Relaxed structures from a DFT study of Co on C's site in C (Fd-3m)

They can include metastable forms and reference structures, such as a clean host or a free molecule. Learned potentials proposed many of the starting structures, and made any amorphous part.

A periodic cell (C279Co, atomic moments summing to 0.8 μB), relaxed in r2SCAN:
280
Lattice="0 -7.1195 10.6792 -7.1195 -10.6792 0 10.6792 0 -7.1195" pbc="T T T"
C 9.331 -1.352 -6.678
C 4.893 -7.555 -5.789
C 6.675 -5.781 -5.785
C 8.453 -4.008 -5.783
C 8.453 -0.445 -5.784
C 3.025 -9.261 -5.699
C 2.211 -10.231 -4.876
C 4 -8.437 -4.877
C 5.783 -6.672 -4.896
C 7.563 -4.895 -4.894
C 5.783 -3.115 -4.894
C 9.344 -3.12 -4.892
C 7.564 -1.335 -4.895
C 3.116 -11.131 -3.992
C 1.32 -9.344 -3.987
C 4.893 -9.348 -3.995
C 6.671 -7.566 -4.007
C 3.113 -7.548 -3.989
C 4.894 -5.781 -4.004
C 6.673 -4.004 -4.005
C 4.894 -2.224 -4.004
C 8.455 -2.225 -4.004
C 6.673 -0.446 -4.003
C 2.223 -12.015 -3.109
C 0.437 -10.235 -3.106
C 4.003 -10.236 -3.11
C 2.223 -8.453 -3.107
C 5.783 -8.455 -3.113
C 0.446 -6.673 -3.113
C 4.004 -6.667 -3.107
C 7.562 -6.676 -3.117
C 2.225 -4.893 -3.114
C 5.783 -4.893 -3.115
C 4.004 -3.112 -3.112
C 7.564 -3.114 -3.116
C 5.784 -1.336 -3.113
C 3.113 -12.908 -2.22
C -2.225 -11.123 -2.225
C 1.331 -11.125 -2.22
C 4.895 -11.124 -2.221
C -0.448 -9.344 -2.221
C 3.114 -9.344 -2.221
C 1.334 -7.563 -2.221
C 4.894 -7.563 -2.223
C -0.443 -5.784 -2.224
C 3.114 -5.781 -2.221
C 6.672 -5.785 -2.228
C 1.336 -4.006 -2.225
C 4.894 -4.003 -2.224
C 8.452 -4.005 -2.226
C 3.112 -2.222 -2.222
C 6.674 -2.225 -2.224
C 2.221 -13.794 -1.335
C 0.442 -12.014 -1.332
C 4.004 -12.011 -1.337
C -1.337 -10.233 -1.333
C 2.223 -10.234 -1.333
C 5.785 -10.233 -1.334
C 0.444 -8.454 -1.332
C 4.004 -8.453 -1.333
C 7.564 -8.454 -1.336
C -3.106 -8.449 -1.34
C -1.332 -6.672 -1.335
C 2.224 -6.674 -1.332
C 5.783 -6.674 -1.336
C 0.447 -4.895 -1.334
C 4.005 -4.894 -1.333
C 7.562 -4.895 -1.338
C 2.225 -3.117 -1.332
C 5.784 -3.114 -1.335
C 4.001 -1.332 -1.331
C 3.113 -14.68 -0.45
C 4.894 -12.894 -0.453
C -3.984 -7.539 -0.451
C 8.451 -5.783 -0.451
C 1.333 -12.904 -0.444
C -4.01 -11.119 -0.44
C -0.448 -11.124 -0.443
C 3.114 -11.121 -0.445
C -2.226 -9.343 -0.444
C 1.333 -9.344 -0.443
C 4.893 -9.343 -0.445
C -0.445 -7.564 -0.444
C 3.114 -7.564 -0.443
C 6.671 -7.564 -0.449
C -2.219 -5.779 -0.445
C 1.335 -5.785 -0.443
C 4.895 -5.785 -0.444
C -0.443 -4.007 -0.443
C 3.117 -4.008 -0.443
C 6.675 -4.005 -0.446
C 1.334 -2.234 -0.44
C 4.895 -2.226 -0.443
C 0.444 -13.794 0.445
C 4.004 -13.774 0.425
C -1.336 -12.014 0.447
C 2.222 -12.01 0.443
C 5.786 -12.009 0.442
Co -6.573 -10.234 0.445
C -3.12 -10.234 0.445
C 0.443 -10.233 0.446
C 4.004 -10.232 0.445
C -1.336 -8.454 0.445
C 2.224 -8.454 0.446
C 5.783 -8.455 0.444
C -4.879 -8.422 0.427
C -3.105 -6.663 0.443
C 0.445 -6.676 0.446
C 4.005 -6.676 0.446
C 7.557 -6.674 0.436
C -1.333 -4.894 0.446
C 2.227 -4.898 0.448
C 5.787 -4.897 0.445
C 9.343 -4.894 0.439
C 0.445 -3.12 0.449
C 4.015 -3.127 0.449
C 2.241 -1.367 0.465
C 1.336 -14.683 1.334
C -3.982 -12.93 1.342
C -0.445 -12.904 1.335
C 3.112 -12.896 1.329
C -2.226 -11.124 1.336
C 1.333 -11.122 1.335
C 4.894 -11.121 1.334
C -4.01 -9.349 1.33
C -0.447 -9.344 1.335
C 3.113 -9.343 1.335
C 6.673 -9.344 1.334
C -2.225 -7.564 1.334
C 1.335 -7.565 1.336
C 4.894 -7.565 1.335
C 8.439 -7.564 1.317
C -0.444 -5.786 1.336
C 3.116 -5.788 1.337
C 6.674 -5.785 1.333
C 10.235 -5.778 1.322
C 1.336 -4.011 1.338
C 4.901 -4.012 1.336
C -0.444 -2.237 1.342
C -5.687 -11.284 1.497
C 4.014 -15.524 2.174
C -1.332 -13.796 2.225
C 2.223 -13.788 2.222
C -3.105 -12.02 2.231
C 0.443 -12.012 2.224
C 4.003 -12.01 2.222
C -1.336 -10.234 2.226
C 2.224 -10.233 2.225
C 5.783 -10.233 2.224
C -3.119 -8.457 2.223
C 0.444 -8.455 2.225
C 4.005 -8.455 2.224
C 7.56 -8.456 2.223
C -1.336 -6.676 2.225
C 2.226 -6.677 2.226
C 5.786 -6.676 2.224
C 9.33 -6.678 2.206
C 0.445 -4.899 2.228
C 4.008 -4.9 2.227
C 7.566 -4.895 2.224
C 2.229 -3.131 2.235
C -6.665 -12.064 2.275
C -4.878 -10.252 2.258
C 1.334 -16.464 3.114
C -0.444 -14.684 3.114
C 3.116 -14.671 3.107
C -2.22 -12.908 3.118
C 1.333 -12.899 3.113
C 4.894 -12.898 3.112
C -3.983 -11.13 3.141
C -0.445 -11.122 3.115
C 3.114 -11.122 3.114
C 6.671 -11.125 3.114
C 8.44 -9.361 3.115
C -2.225 -9.345 3.115
C 1.335 -9.343 3.114
C 4.894 -9.344 3.114
C -0.446 -7.565 3.115
C 3.115 -7.566 3.115
C 6.674 -7.564 3.115
C -2.227 -5.787 3.114
C 1.335 -5.788 3.116
C 4.897 -5.787 3.115
C -0.447 -4.013 3.12
C 3.119 -4.013 3.119
C -5.785 -12.943 3.153
C -1.332 -15.575 4.004
C 2.211 -15.556 4.007
C -3.111 -13.797 4.007
C 0.438 -13.786 4.004
C 4.003 -13.788 4.001
C -4.891 -12.023 4.019
C -1.333 -12.014 4.006
C 2.224 -12.011 4.004
C 5.783 -12.012 4.003
C -3.104 -10.237 4.017
C 0.445 -10.233 4.004
C 4.005 -10.233 4.004
C 7.557 -10.241 4.006
C -1.336 -8.455 4.004
C 2.225 -8.455 4.004
C 5.785 -8.456 4.004
C 0.445 -6.677 4.005
C 4.006 -6.676 4.004
C 7.567 -6.675 4.004
C -1.337 -4.899 4.006
C 2.227 -4.901 4.008
C 0.445 -3.135 4.024
C -0.444 -16.465 4.893
C -2.222 -14.686 4.894
C 1.321 -14.667 4.894
C -4.001 -12.907 4.9
C -0.446 -12.901 4.895
C 3.115 -12.899 4.893
C -2.218 -11.125 4.901
C 1.335 -11.122 4.893
C 4.893 -11.123 4.894
C -4.003 -9.344 4.897
C -0.444 -9.344 4.893
C 3.115 -9.344 4.894
C 6.672 -9.345 4.896
C -2.227 -7.565 4.892
C 1.335 -7.565 4.894
C 4.896 -7.565 4.893
C -0.446 -5.788 4.895
C 3.117 -5.787 4.894
C 1.335 -4.015 4.903
C -3.111 -15.574 5.782
C 0.441 -15.572 5.786
C -4.893 -13.794 5.785
C -1.334 -13.794 5.785
C 2.224 -13.787 5.786
C -3.112 -12.014 5.788
C 0.446 -12.013 5.784
C 4.004 -12.011 5.786
C -1.332 -10.234 5.786
C 2.225 -10.234 5.784
C 0.445 -8.456 5.783
C 4.006 -8.455 5.783
C -1.337 -6.676 5.782
C 2.227 -6.676 5.783
C 5.788 -6.675 5.782
C 0.445 -4.898 5.786
C -2.218 -16.464 6.668
C -4 -14.681 6.67
C -0.444 -14.683 6.675
C -2.222 -12.903 6.674
C 1.335 -12.902 6.676
C -4.004 -11.122 6.675
C -0.444 -11.127 6.672
C 3.115 -11.121 6.676
C -2.225 -9.345 6.673
C 1.336 -9.345 6.672
C -0.445 -7.564 6.67
C 3.117 -7.565 6.67
C 1.336 -5.785 6.67
C -4.891 -15.565 7.55
C -3.104 -17.352 7.552
C -1.333 -15.573 7.563
C -3.111 -13.791 7.562
C -1.333 -12.015 7.565
C -3.115 -10.234 7.564
C 0.446 -10.241 7.558
C -1.336 -8.456 7.558
C 2.225 -8.453 7.562
C 0.444 -6.672 7.559
C -3.983 -16.458 8.428
C -5.786 -14.645 8.416
C -0.446 -9.36 8.439
C 1.334 -7.56 8.445
C -2.22 -14.681 8.452
C -4.001 -12.897 8.45
C -2.225 -11.124 8.454
C -4.878 -17.335 9.312
C -4.891 -13.778 9.335
C -3.113 -12.012 9.343
C -1.335 -10.24 9.343
C 0.441 -8.47 9.327
C -5.687 -16.303 10.072
C -0.534 -7.647 10.149

A periodic cell (C127Co, atomic moments summing to 0.8 μB), relaxed in r2SCAN:
128
Lattice="7.1195 -7.1195 0 7.1195 0 7.1195 0 -7.1195 7.1195" pbc="T T T"
C 4.879 -3.983 1.337
C 3.121 -2.229 1.332
C 1.42 -0.517 1.421
C 6.575 -5.63 1.502
C 7.571 -8.467 2.244
C 3.997 -4.889 2.228
C 2.222 -3.113 2.225
C 5.765 -6.657 2.26
C 6.678 -7.559 3.127
C 4.876 -5.781 3.137
C 8.456 -5.777 3.13
C 3.112 -4.001 3.114
C 6.678 -3.976 3.142
C 1.332 -2.233 3.126
C 4.892 -2.22 3.11
C 3.121 -0.438 3.123
C 7.565 -10.231 4.004
C 5.784 -8.452 4.008
C 9.342 -8.453 4.006
C 3.999 -6.669 4.008
C 7.564 -6.669 4.013
C 2.222 -4.891 4
C 5.779 -4.887 4.014
C 4.001 -3.112 4.003
C 6.677 -9.342 4.896
C 4.895 -7.561 4.896
C 8.457 -7.562 4.897
C 3.122 -5.785 4.884
C 6.674 -5.78 4.9
C 10.239 -5.783 4.896
C 1.332 -3.991 4.881
C 4.891 -4.005 4.897
C 8.457 -4.002 4.896
C 3.112 -2.223 4.894
C 6.678 -2.248 4.866
C 4.876 -0.443 4.87
C 7.572 -11.996 5.763
C 5.784 -10.232 5.785
C 9.341 -10.23 5.783
C 4.004 -8.452 5.785
C 7.563 -8.45 5.785
C 11.117 -8.455 5.779
C 2.235 -6.669 5.767
C 5.783 -6.672 5.786
C 9.345 -6.671 5.786
C 4.001 -4.893 5.784
C 7.565 -4.892 5.786
C 5.78 -3.121 5.778
C 6.573 -0.596 6.504
C 1.42 -5.708 6.588
C 6.68 -11.116 6.677
C 4.896 -9.341 6.675
C 8.456 -9.34 6.674
C 3.118 -7.561 6.673
C 6.675 -7.561 6.675
C 10.236 -7.562 6.673
C 4.895 -5.782 6.673
C 8.457 -5.782 6.675
C 12.021 -5.788 6.678
C 3.121 -3.995 6.675
C 6.674 -4.005 6.672
C 10.239 -4.003 6.675
C 4.879 -2.241 6.671
C 8.454 -2.231 6.669
C 12.89 -8.477 7.548
Co 7.448 -13.793 7.563
C 5.77 -11.985 7.58
C 9.351 -12.003 7.56
C 4 -10.228 7.567
C 7.564 -10.228 7.566
C 11.119 -10.235 7.561
C 2.231 -8.46 7.566
C 9.345 -8.451 7.563
C 5.782 -8.45 7.564
C 4.003 -6.671 7.563
C 7.564 -6.672 7.563
C 11.126 -6.671 7.563
C 5.783 -4.893 7.563
C 9.345 -4.893 7.563
C 7.564 -3.117 7.561
C 12.02 -7.554 8.448
C 6.68 -2.228 8.449
C 8.454 -11.113 8.458
C 6.674 -9.338 8.454
C 10.239 -9.339 8.452
C 4.894 -7.562 8.453
C 8.457 -7.561 8.452
C 3.118 -5.783 8.454
C 6.675 -5.782 8.452
C 10.236 -5.781 8.454
C 4.896 -4.002 8.452
C 8.457 -4.003 8.453
C 11.124 -12.011 9.342
C 5.781 -10.223 9.348
C 9.347 -10.228 9.342
C 12.904 -10.231 9.342
C 4.001 -8.451 9.344
C 7.564 -8.451 9.341
C 11.129 -8.449 9.34
C 5.782 -6.672 9.34
C 9.345 -6.672 9.341
C 7.563 -4.893 9.341
C 9.354 -13.793 9.36
C 7.557 -11.969 9.391
C 10.237 -11.121 10.234
C 8.458 -9.341 10.23
C 12.018 -9.34 10.233
C 6.674 -7.563 10.227
C 10.239 -7.561 10.23
C 4.895 -5.783 10.231
C 8.456 -5.782 10.229
C 6.677 -4.001 10.231
C 11.118 -13.794 11.118
C 9.347 -12.011 11.131
C 12.903 -12.011 11.118
C 7.564 -10.231 11.123
C 11.125 -10.232 11.124
C 5.779 -8.456 11.112
C 9.347 -8.452 11.116
C 7.564 -6.674 11.115
C 12.018 -11.123 12.014
C 10.237 -9.342 12.012
C 8.456 -7.566 11.998
C 6.677 -5.785 12
C 12.884 -13.806 12.866
C 11.128 -12.014 12.907
C 9.346 -10.235 12.904
C 7.557 -8.494 12.855

A periodic cell (C127Co, charge +1), relaxed in HSE06:
128
Lattice="7.1195 -7.1195 0 7.1195 0 7.1195 0 -7.1195 7.1195" pbc="T T T"
C 4.879 -3.988 1.339
C 3.131 -2.239 1.339
C 6.566 -5.672 1.448
C 1.44 -0.546 1.436
C 7.572 -8.476 2.247
C 5.763 -6.671 2.248
C 3.998 -4.893 2.227
C 2.225 -3.119 2.227
C 6.679 -7.564 3.122
C 4.879 -5.781 3.131
C 8.455 -5.787 3.121
C 3.115 -4.004 3.115
C 6.669 -3.988 3.131
C 1.337 -2.24 3.13
C 4.895 -2.225 3.115
C 3.131 -0.449 3.13
C 7.565 -10.235 4.005
C 5.784 -8.454 4.007
C 9.344 -8.456 4.009
C 4.003 -6.675 4.005
C 7.564 -6.674 4.009
C 2.225 -4.892 4
C 5.782 -4.894 4.011
C 4.003 -3.115 4.005
C 6.676 -9.344 4.895
C 4.896 -7.563 4.896
C 8.455 -7.565 4.898
C 3.13 -5.781 4.88
C 6.676 -5.784 4.898
C 10.234 -5.784 4.895
C 1.337 -3.99 4.88
C 4.896 -4.005 4.895
C 8.456 -4.005 4.895
C 3.115 -2.224 4.894
C 6.669 -2.241 4.878
C 4.879 -0.448 4.878
C 7.572 -11.993 5.764
C 5.784 -10.232 5.785
C 9.345 -10.23 5.782
C 4.006 -8.454 5.784
C 7.563 -8.454 5.786
C 11.118 -8.456 5.783
C 2.245 -6.671 5.766
C 5.785 -6.674 5.786
C 9.343 -6.674 5.785
C 4.009 -4.893 5.783
C 7.564 -4.895 5.785
C 5.782 -3.12 5.784
C 1.44 -5.684 6.574
C 6.566 -0.558 6.562
C 6.678 -11.117 6.675
C 4.896 -9.343 6.675
C 8.456 -9.342 6.674
C 3.123 -7.563 6.675
C 6.676 -7.564 6.675
C 10.232 -7.565 6.674
C 4.898 -5.784 6.674
C 8.455 -5.785 6.675
C 12.007 -5.786 6.676
C 3.13 -3.99 6.67
C 6.676 -4.007 6.675
C 10.234 -4.005 6.675
C 4.879 -2.241 6.671
C 8.455 -2.231 6.677
Co 7.543 -13.794 7.565
C 5.764 -11.992 7.566
C 9.364 -11.995 7.562
C 4.003 -10.234 7.563
C 7.564 -10.23 7.564
C 11.123 -10.235 7.565
C 2.245 -8.473 7.568
C 5.785 -8.454 7.564
C 9.343 -8.454 7.565
C 12.884 -8.476 7.563
C 4.008 -6.675 7.565
C 7.564 -6.674 7.564
C 11.119 -6.674 7.564
C 5.785 -4.896 7.565
C 9.343 -4.895 7.564
C 7.564 -3.118 7.564
C 8.456 -11.116 8.453
C 6.676 -9.342 8.455
C 10.235 -9.343 8.454
C 4.899 -7.565 8.455
C 8.455 -7.563 8.454
C 12.008 -7.562 8.453
C 3.123 -5.786 8.453
C 6.676 -5.785 8.454
C 10.232 -5.784 8.454
C 4.896 -4.006 8.454
C 8.455 -4.007 8.455
C 6.678 -2.232 8.455
C 11.125 -12.014 9.345
C 5.782 -10.228 9.345
C 9.344 -10.231 9.345
C 12.903 -10.237 9.344
C 4.009 -8.456 9.346
C 7.565 -8.453 9.343
C 11.122 -8.454 9.344
C 5.785 -6.674 9.344
C 9.343 -6.675 9.344
C 7.563 -4.895 9.344
C 9.365 -13.798 9.364
C 7.565 -11.994 9.364
C 10.235 -11.124 10.234
C 8.455 -9.343 10.234
C 12.017 -9.343 10.233
C 6.676 -7.565 10.232
C 10.235 -7.564 10.234
C 4.896 -5.785 10.233
C 8.456 -5.784 10.232
C 6.676 -4.005 10.234
C 11.123 -13.793 11.124
C 9.344 -12.014 11.125
C 12.904 -12.014 11.122
C 7.567 -10.234 11.124
C 11.124 -10.233 11.124
C 5.781 -8.455 11.118
C 9.344 -8.454 11.122
C 7.564 -6.674 11.12
C 12.017 -11.124 12.014
C 10.235 -9.344 12.015
C 8.456 -7.562 12.007
C 6.678 -5.785 12.007
C 12.883 -13.797 12.882
C 11.122 -12.013 12.903
C 9.343 -10.236 12.904
C 7.565 -8.474 12.884

A periodic cell (C127Co, net moment 1 μB), relaxed in HSE06:
128
Lattice="7.1195 -7.1195 0 7.1195 0 7.1195 0 -7.1195 7.1195" pbc="T T T"
C 4.888 -3.99 1.336
C 3.134 -2.243 1.34
C 6.589 -5.701 1.42
C 1.426 -0.598 1.497
C 5.772 -6.667 2.244
C 4.006 -4.893 2.226
C 2.227 -3.121 2.232
C 7.575 -8.501 2.277
C 6.677 -7.568 3.126
C 4.889 -5.783 3.128
C 8.455 -5.787 3.124
C 3.121 -4.004 3.114
C 6.676 -3.991 3.127
C 1.334 -2.251 3.147
C 4.899 -2.221 3.116
C 3.135 -0.444 3.138
C 7.565 -10.232 4.006
C 5.781 -8.452 4.011
C 9.347 -8.456 4.016
C 4.008 -6.67 4.001
C 7.563 -6.676 4.011
C 2.227 -4.887 3.996
C 5.785 -4.891 4.01
C 4.008 -3.113 4.006
C 6.674 -9.341 4.897
C 4.892 -7.561 4.898
C 8.456 -7.563 4.901
C 3.135 -5.779 4.873
C 6.676 -5.784 4.899
C 10.236 -5.782 4.898
C 1.335 -3.972 4.866
C 4.899 -4.002 4.897
C 8.456 -4.004 4.897
C 3.122 -2.219 4.898
C 6.676 -2.235 4.883
C 4.888 -0.441 4.884
C 7.575 -11.962 5.735
C 5.782 -10.227 5.785
C 9.348 -10.221 5.781
C 7.562 -8.451 5.788
C 3.997 -8.449 5.788
C 11.125 -8.45 5.788
C 2.239 -6.65 5.753
C 5.782 -6.673 5.787
C 9.344 -6.672 5.788
C 4.009 -4.889 5.782
C 7.564 -4.894 5.787
C 5.787 -3.116 5.786
C 1.425 -5.626 6.516
C 6.589 -0.524 6.591
C 6.677 -11.113 6.669
C 4.892 -9.34 6.676
C 8.456 -9.338 6.675
C 3.105 -7.557 6.679
C 6.675 -7.561 6.677
C 10.236 -7.56 6.677
C 4.893 -5.782 6.675
C 8.457 -5.782 6.678
C 12.018 -5.782 6.676
C 3.134 -3.982 6.673
C 6.677 -4.005 6.678
C 10.236 -4.004 6.676
C 4.888 -2.234 6.676
C 8.455 -2.227 6.68
C 9.357 -11.983 7.545
Co 7.657 -13.792 7.565
C 5.774 -11.995 7.57
C 4.007 -10.236 7.567
C 7.562 -10.228 7.563
C 11.127 -10.227 7.564
C 2.238 -8.481 7.587
C 5.781 -8.45 7.565
C 9.344 -8.45 7.566
C 12.892 -8.467 7.561
C 3.997 -6.673 7.564
C 7.563 -6.671 7.566
C 11.128 -6.672 7.565
C 5.782 -4.894 7.565
C 9.345 -4.893 7.567
C 7.563 -3.115 7.568
C 3.107 -5.788 8.449
C 8.455 -11.115 8.45
C 6.675 -9.339 8.454
C 10.236 -9.34 8.455
C 4.893 -7.561 8.454
C 8.456 -7.56 8.454
C 12.017 -7.561 8.455
C 6.675 -5.782 8.456
C 10.238 -5.783 8.454
C 4.892 -4.005 8.455
C 8.457 -4.005 8.457
C 6.677 -2.23 8.461
C 11.116 -12.014 9.343
C 5.785 -10.227 9.347
C 9.342 -10.229 9.343
C 12.9 -10.236 9.345
C 4.009 -8.454 9.349
C 7.564 -8.451 9.342
C 11.124 -8.45 9.344
C 5.782 -6.672 9.343
C 9.345 -6.671 9.343
C 7.564 -4.893 9.344
C 9.359 -13.812 9.378
C 7.563 -11.999 9.359
C 10.231 -11.122 10.235
C 8.455 -9.34 10.234
C 12.014 -9.342 10.235
C 6.677 -7.56 10.231
C 10.236 -7.561 10.233
C 4.893 -5.782 10.232
C 8.457 -5.781 10.231
C 6.674 -4.003 10.233
C 11.127 -13.792 11.13
C 9.343 -12.014 11.128
C 12.901 -12.012 11.12
C 7.566 -10.232 11.125
C 11.121 -10.231 11.126
C 5.787 -8.451 11.121
C 9.343 -8.45 11.122
C 7.563 -6.669 11.121
C 12.014 -11.121 12.015
C 10.231 -9.341 12.016
C 8.456 -7.557 12.008
C 6.677 -5.776 12.006
C 12.891 -13.796 12.887
C 11.125 -12.013 12.907
C 9.342 -10.234 12.908
C 7.562 -8.465 12.89

A periodic cell (C127Co, charge -1, net moment 2 μB), relaxed in HSE06:
128
Lattice="7.1195 -7.1195 0 7.1195 0 7.1195 0 -7.1195 7.1195" pbc="T T T"
C 4.874 -3.987 1.329
C 3.14 -2.247 1.332
C 6.522 -5.696 1.428
C 1.472 -0.59 1.474
C 5.745 -6.663 2.249
C 3.996 -4.892 2.226
C 2.226 -3.12 2.227
C 7.588 -8.484 2.254
C 6.677 -7.565 3.112
C 4.873 -5.788 3.132
C 8.453 -5.794 3.11
C 3.114 -4.005 3.113
C 6.674 -3.995 3.124
C 1.332 -2.247 3.136
C 4.899 -2.223 3.115
C 3.14 -0.443 3.137
C 7.569 -10.234 4.003
C 5.785 -8.453 4.003
C 9.346 -8.457 4.01
C 4.005 -6.671 4.001
C 7.561 -6.677 4.002
C 2.227 -4.891 3.998
C 5.78 -4.894 4.007
C 4.004 -3.113 4.004
C 6.675 -9.345 4.893
C 4.895 -7.565 4.892
C 8.454 -7.565 4.895
C 3.14 -5.787 4.87
C 6.675 -5.785 4.893
C 10.231 -5.785 4.893
C 1.331 -3.983 4.871
C 4.898 -4.003 4.894
C 8.453 -4.004 4.893
C 3.115 -2.222 4.896
C 6.675 -2.231 4.886
C 4.88 -0.439 4.881
C 7.586 -11.987 5.751
C 5.785 -10.235 5.784
C 9.346 -10.229 5.78
C 4.004 -8.453 5.785
C 7.562 -8.455 5.784
C 11.118 -8.454 5.783
C 2.259 -6.652 5.75
C 5.783 -6.675 5.783
C 9.339 -6.674 5.784
C 4.012 -4.891 5.78
C 7.561 -4.894 5.783
C 5.782 -3.115 5.785
C 1.47 -5.654 6.52
C 6.555 -0.516 6.594
C 6.676 -11.128 6.672
C 4.896 -9.346 6.673
C 8.454 -9.345 6.672
C 3.118 -7.563 6.675
C 6.674 -7.564 6.672
C 10.23 -7.564 6.674
C 4.897 -5.784 6.673
C 8.452 -5.784 6.674
C 12.001 -5.782 6.672
C 3.137 -3.984 6.675
C 6.676 -4.003 6.675
C 10.231 -4.003 6.673
C 4.881 -2.235 6.678
C 8.455 -2.22 6.681
C 9.372 -11.992 7.538
Co 7.602 -13.777 7.58
C 5.747 -11.992 7.574
C 4.004 -10.237 7.565
C 7.561 -10.238 7.561
C 11.126 -10.23 7.561
C 2.257 -8.484 7.587
C 5.785 -8.455 7.562
C 9.34 -8.456 7.563
C 12.877 -8.467 7.557
C 4.006 -6.675 7.563
C 7.562 -6.675 7.564
C 11.116 -6.674 7.564
C 5.784 -4.893 7.563
C 9.34 -4.894 7.563
C 7.563 -3.111 7.565
C 8.452 -11.131 8.444
C 6.674 -9.346 8.453
C 10.231 -9.347 8.453
C 4.898 -7.565 8.454
C 8.454 -7.565 8.454
C 12.002 -7.564 8.456
C 3.118 -5.789 8.451
C 6.675 -5.783 8.453
C 10.229 -5.784 8.454
C 4.896 -4.003 8.454
C 8.454 -4.004 8.454
C 6.678 -2.221 8.456
C 7.547 -12.011 9.35
C 11.123 -12.017 9.34
C 5.78 -10.232 9.343
C 9.338 -10.239 9.34
C 12.904 -10.233 9.342
C 4.012 -8.457 9.347
C 7.562 -8.455 9.343
C 11.116 -8.455 9.344
C 5.785 -6.674 9.342
C 9.34 -6.674 9.344
C 7.562 -4.894 9.343
C 9.375 -13.819 9.372
C 10.232 -11.127 10.231
C 8.453 -9.346 10.233
C 12.013 -9.344 10.233
C 6.676 -7.564 10.233
C 10.232 -7.565 10.235
C 4.896 -5.784 10.233
C 8.454 -5.783 10.232
C 6.675 -4.003 10.233
C 11.126 -13.795 11.128
C 9.338 -12.017 11.12
C 12.904 -12.015 11.122
C 7.56 -10.233 11.124
C 11.12 -10.234 11.123
C 5.782 -8.452 11.122
C 9.338 -8.452 11.124
C 7.562 -6.672 11.124
C 12.013 -11.125 12.013
C 10.232 -9.343 12.014
C 8.455 -7.556 12.015
C 6.677 -5.782 12.013
C 12.874 -13.8 12.885
C 11.115 -12.013 12.902
C 9.338 -10.231 12.905
C 7.553 -8.455 12.9

A periodic cell (C127Co, charge -2, net moment 3 μB), relaxed in HSE06:
128
Lattice="7.1195 -7.1195 0 7.1195 0 7.1195 0 -7.1195 7.1195" pbc="T T T"
C 4.88 -3.981 1.331
C 3.137 -2.24 1.331
C 6.546 -5.649 1.471
C 1.471 -0.573 1.471
C 4.003 -4.888 2.231
C 2.229 -3.115 2.231
C 7.592 -8.472 2.251
C 5.764 -6.647 2.252
C 6.682 -7.558 3.117
C 4.88 -5.788 3.138
C 8.457 -5.783 3.117
C 3.117 -4.003 3.117
C 6.686 -3.982 3.137
C 1.331 -2.24 3.137
C 4.9 -2.219 3.116
C 3.137 -0.434 3.137
C 7.574 -10.23 4.008
C 9.348 -8.453 4.013
C 5.791 -8.448 4.008
C 4.007 -6.665 4.008
C 7.567 -6.67 4.006
C 2.229 -4.888 4.004
C 5.785 -4.888 4.013
C 4.007 -3.111 4.008
C 6.68 -9.34 4.898
C 4.899 -7.561 4.898
C 8.459 -7.56 4.899
C 3.137 -5.788 4.88
C 6.679 -5.781 4.899
C 10.239 -5.781 4.898
C 1.331 -3.982 4.88
C 4.9 -4.003 4.901
C 8.46 -4 4.898
C 3.117 -2.219 4.9
C 6.686 -2.24 4.88
C 4.88 -0.433 4.878
C 7.592 -11.988 5.766
C 5.791 -10.231 5.79
C 9.348 -10.226 5.786
C 11.122 -8.453 5.786
C 4.007 -8.447 5.791
C 7.568 -8.45 5.789
C 5.787 -6.67 5.788
C 9.347 -6.671 5.789
C 2.25 -6.646 5.765
C 4.011 -4.889 5.787
C 7.567 -4.89 5.788
C 5.785 -3.116 5.786
C 1.471 -5.649 6.546
C 6.546 -0.573 6.546
C 6.682 -11.122 6.681
C 4.899 -9.341 6.678
C 8.459 -9.34 6.679
C 3.118 -7.558 6.68
C 6.678 -7.561 6.678
C 10.239 -7.561 6.678
C 4.9 -5.781 6.679
C 8.459 -5.78 6.677
C 12.021 -5.784 6.681
C 3.137 -3.982 6.686
C 6.679 -4.001 6.678
C 10.239 -4 6.678
C 4.88 -2.241 6.686
C 8.457 -2.22 6.681
C 9.37 -11.987 7.544
C 12.883 -8.474 7.545
Co 7.567 -13.79 7.568
C 5.764 -11.987 7.591
C 4.007 -10.231 7.573
C 7.567 -10.232 7.569
C 11.127 -10.23 7.563
C 2.251 -8.473 7.593
C 5.787 -8.451 7.568
C 9.347 -8.45 7.568
C 4.005 -6.671 7.568
C 7.568 -6.671 7.568
C 11.128 -6.671 7.568
C 5.787 -4.891 7.568
C 9.347 -4.891 7.568
C 7.567 -3.109 7.568
C 8.457 -11.122 8.456
C 6.679 -9.34 8.458
C 10.239 -9.341 8.458
C 4.9 -7.56 8.458
C 8.459 -7.561 8.459
C 12.021 -7.557 8.455
C 3.118 -5.783 8.456
C 6.678 -5.781 8.458
C 10.239 -5.78 8.458
C 4.899 -4 8.459
C 8.458 -4.001 8.457
C 6.682 -2.219 8.455
C 11.127 -12.013 9.345
C 9.345 -10.231 9.345
C 12.911 -10.23 9.346
C 4.011 -8.452 9.349
C 7.567 -8.451 9.349
C 11.128 -8.447 9.344
C 5.787 -6.671 9.348
C 9.347 -6.67 9.348
C 7.568 -4.891 9.347
C 9.37 -13.815 9.371
C 7.544 -11.987 9.371
C 5.785 -10.226 9.35
C 10.238 -11.121 10.237
C 8.46 -9.341 10.239
C 12.02 -9.338 10.236
C 6.679 -7.561 10.238
C 10.239 -7.56 10.238
C 4.899 -5.78 10.239
C 8.459 -5.782 10.238
C 6.68 -4.001 10.238
C 11.127 -13.796 11.128
C 9.345 -12.013 11.127
C 12.91 -12.013 11.129
C 7.564 -10.23 11.128
C 11.128 -10.23 11.128
C 5.785 -8.453 11.123
C 9.345 -8.447 11.129
C 7.567 -6.671 11.13
C 12.02 -11.122 12.02
C 10.238 -9.339 12.019
C 8.457 -7.558 12.019
C 6.682 -5.784 12.02
C 12.884 -13.814 12.885
C 11.128 -12.014 12.912
C 9.345 -10.229 12.911
C 7.544 -8.474 12.884
